RbNiZn3F9 (P-6c2)

The starting structure is that of KBe3ZnF9 (P-6c2), with Zn replaced by Ni, Be replaced by Zn, and K replaced by Rb.

Method
VASP relaxed the atoms and the lattice in PBE+U, with PBE PAW potentials (F, Ni_pv, Zn, Rb_sv), a 520 eV cutoff, Gaussian smearing of 0.05 eV, U = 6.2 eV on Ni d and 4×4×2 k-points along the computed cell's own vectors. r2SCAN was run once at that geometry, with no U, from the same starting spins. The spins are collinear and spin–orbit coupling is left out, so no moment has an orbital part. An atom's moment is the part within a sphere round it, so the atoms' moments needn't add up to the cell's. In a test, such moments on V to Ni lay typically 0.2 to 0.4 μB from measured ordered moments. In a test, a search of spin orders like the one below ended with antiparallel spins for three in four known antiferromagnets, and with parallel ones for seven in eight ferromagnets.

Computing times, on virtual CPUs of a shared server
Method | k-points | Work | Runs | Total CPU time
PBE+U (VASP) | 4×4×2 | 1 cell of 28 atoms, relaxed | 3 | 2 h
r2SCAN (VASP) | 4×4×2 | 1 cell of 28 atoms, fixed geometry | 1 | 2.2 h
A total includes any relaxation, mostly from another method's geometry, and further runs for band edges, spin states, other properties or references, whose cells and meshes can differ.

The PBE+U formation energy is against the pure elements, each relaxed by the same method but with no U on Ni. It includes the fitted corrections of Wang et al. (2021) that the Materials Project uses: −0.462 eV for each F and −2.541 eV for each Ni. In a test on known compounds, such values lay typically 0.05 eV per atom from measured enthalpies, and over 0.18 in one case of ten. It doesn't show whether the crystal is stable against other compounds.

Results
Net spin moment of the 28-atom cell: PBE+U gives 4.00 μB, r2SCAN gives 4.00 μB
Formation energy: PBE+U gives −2.582 eV/atom
Volume: PBE+U gives 18.45 Å³ per atom

In PBE+U the state given has parallel spins, and a gap at the computed k-points. Its spins started with sizes of 3 μB on Ni. The crystal was first relaxed from a start with parallel spins, and one other pattern of signs was then tried at that geometry. The first state is the one given. The other had antiparallel spins that cancel, and lay within 1 meV per atom of Ni of it, above or below. So small a difference leaves the true order open. The relaxation kept the symmetry of the atoms and their starting spins. Any distortions of under 0.02 Å were then averaged out.

Structure
The crystal is hexagonal (P-6c2). Its 28-atom cell in JSON:
{"lattice_angstrom": [[7.2992, 0.0, 0.0], [-3.6496, 6.3213, 0.0], [0.0, 0.0, 11.196]], "species": ["F", "F", "F", "F", "F", "F", "F", "F", "F", "F", "F", "F", "F", "F", "F", "F", "F", "F", "Ni", "Ni", "Zn", "Zn", "Zn", "Zn", "Zn", "Zn", "Rb", "Rb"], "fractional": [[0.095, 0.6414, 0.6047], [0.5464, 0.905, 0.6047], [0.3586, 0.4536, 0.6047], [0.3586, 0.905, 0.3953], [0.2806, 0.1999, 0.25], [0.9193, 0.7194, 0.25], [0.8001, 0.0807, 0.25], [0.8001, 0.7194, 0.75], [0.9193, 0.1999, 0.75], [0.2806, 0.0807, 0.75], [0.3586, 0.905, 0.1047], [0.5464, 0.6414, 0.3953], [0.095, 0.4536, 0.3953], [0.095, 0.4536, 0.1047], [0.5464, 0.6414, 0.1047], [0.095, 0.6414, 0.8953], [0.5464, 0.905, 0.8953], [0.3586, 0.4536, 0.8953], [0.3333, 0.6667, 0.0], [0.3333, 0.6667, 0.5], [0.2216, 0.9046, 0.25], [0.2216, 0.317, 0.75], [0.683, 0.9046, 0.75], [0.0954, 0.7784, 0.75], [0.0954, 0.317, 0.25], [0.683, 0.7784, 0.25], [0.6667, 0.3333, 0.0], [0.6667, 0.3333, 0.5]]}

Spin moments in μB, in the same order of atoms:
PBE+U: 0.02 0.02 0.02 0.02 0.00 0.00 0.00 0.00 0.00 0.00 0.02 0.02 0.02 0.02 0.02 0.02 0.02 0.02 1.84 1.84 0.00 0.00 0.00 0.00 0.00 0.00 0.00 0.00
r2SCAN: 0.03 0.03 0.03 0.03 0.00 0.00 0.00 0.00 0.00 0.00 0.03 0.03 0.03 0.03 0.03 0.03 0.03 0.03 1.77 1.77 0.00 0.00 0.00 0.00 0.00 0.00 0.00 0.00